Tetragonal Ni4InAl3 from first principles

Ni4InAl3 was derived from Ni4ZnAl3 (P4/mmm) by replacing Zn by In.

The geometry is from r2SCAN (our DFT code, 500 eV cutoff) under symmetry constraints. Values from PBEsol (our DFT code) follow a separate relaxation.

Computing times, on virtual CPUs of a shared AMD EPYC server
Method | k-points | One run
r2SCAN (our DFT code) | 14×14×4 | 53 s on 1 CPU
PBEsol (our DFT code) | 14×14×4 | 52 s on 1 CPU
OFR2 (VASP) | 14×14×4 | not given
TPSS (VASP) | 14×14×4 | not given
HSE06 (our DFT code) | 11×11×3 | 61 s on 6 CPUs
HISS (our DFT code) | 11×11×3 | 36 s on 6 CPUs
One run is the wall time to compute the 8-atom cell from scratch, at fixed geometry with those k-points, plus any analysis of its bands, orbitals and charges, which differs between methods.

The properties listed below are for a state with no moment on Ni. The resistivity is only the part that phonons cause in a perfect, ordered crystal, by the Boltzmann equation with harmonic phonons and no thermal expansion. In tests, half of 74 compounds measured 1.1 to 2 times r2SCAN's value, or 1.2 to 2.1 times PBEsol's, in part from their defects. A quarter measured more, carbides often several times as much, and a few about a third less than was computed. The mean over directions is the inverse of the mean conductivity, and is near a polycrystal's value.

data_Ni4InAl3
_symmetry_space_group_name_H-M 'P4/mmm'
_symmetry_Int_Tables_number 123
_cell_length_a 2.925
_cell_length_b 2.925
_cell_length_c 11.769
_cell_angle_alpha 90
_cell_angle_beta 90
_cell_angle_gamma 90
loop_
_atom_site_label
_atom_site_fract_x
_atom_site_fract_y
_atom_site_fract_z
Al1 0.5 0.5 0.5
Al2 0.5 0.5 0.2633
Ni1 0 0 0.1517
Ni2 0 0 0.3837
In1 0.5 0.5 0

Method | Formation energy (eV/atom) | Volume per atom (Å³) | Resistivity from phonons at 300 K (mean over directions), in μΩ cm | Bulk modulus (GPa)
r2SCAN | −0.530 | 12.58 | 7.45 | n/a
PBEsol | −0.533 | 12.53 | 7.75 | 161

It has no band gap in r2SCAN. It has none in HSE06 or HISS either.

At 0 K, r2SCAN finds no imaginary vibration in a supercell of 400 atoms.